Computed properties of Cu2CdO4 (I41/a)

Cu2CdO4 was built from Cu2ZnO4 (I41/amd) by replacing Zn by Cd, then relaxing it anew from a structure of space group I41/a.

VASP relaxed the cell in LDA, with PBE PAW potentials (O, Cu, Cd), a 520 eV cutoff, Gaussian smearing of 0.1 eV. A copy was also relaxed with the machine-learned potential SevenNet-0.

Computing times, on virtual CPUs of a shared server
Method | k-points | One run
LDA (VASP) | 6×6×6 | 97 s on 4 CPUs
SevenNet-0 | n/a | under 1 s on 1 CPU
One run is the wall time to compute the 14-atom cell from scratch, at fixed geometry with those k-points, plus any analysis of its bands, orbitals and charges, which differs between methods.

The cell's proportions changed by 27% as it relaxed.

The crystal is tetragonal (I41/a). Its primitive cell in extended XYZ format, in Å:
14
Lattice="-2.7859 2.7859 4.642 2.7859 -2.7859 4.642 2.7859 2.7859 -4.642" pbc="T T T"
O 0.797 1.22 2.786
O 1.22 -0.797 6.498
O 1.566 3.583 1.856
O 0.797 4.006 -0.465
O 1.22 1.989 5.107
O 1.566 0.797 0.465
O 1.989 1.566 -1.856
O 1.989 -1.22 4.177
Cu 0 1.393 1.161
Cu 0 4.179 1.161
Cu 1.393 2.786 3.482
Cu -1.393 2.786 3.482
Cd 2.786 0 2.321
Cd 0 0 4.642

Cd has 8 O at 2.36 to 2.38 Å; Cu has 4 O at 1.81 to 1.82 Å.

At 0 K, SevenNet-0 finds no imaginary vibration at the zone centre.

Band gap (eV): LDA gives 0.28
Formation energy (eV/atom): LDA gives −0.991, SevenNet-0 gives −0.708
Volume per atom (Å³): LDA gives 10.29, SevenNet-0 gives 11.14
Bulk modulus (GPa): SevenNet-0 gives 131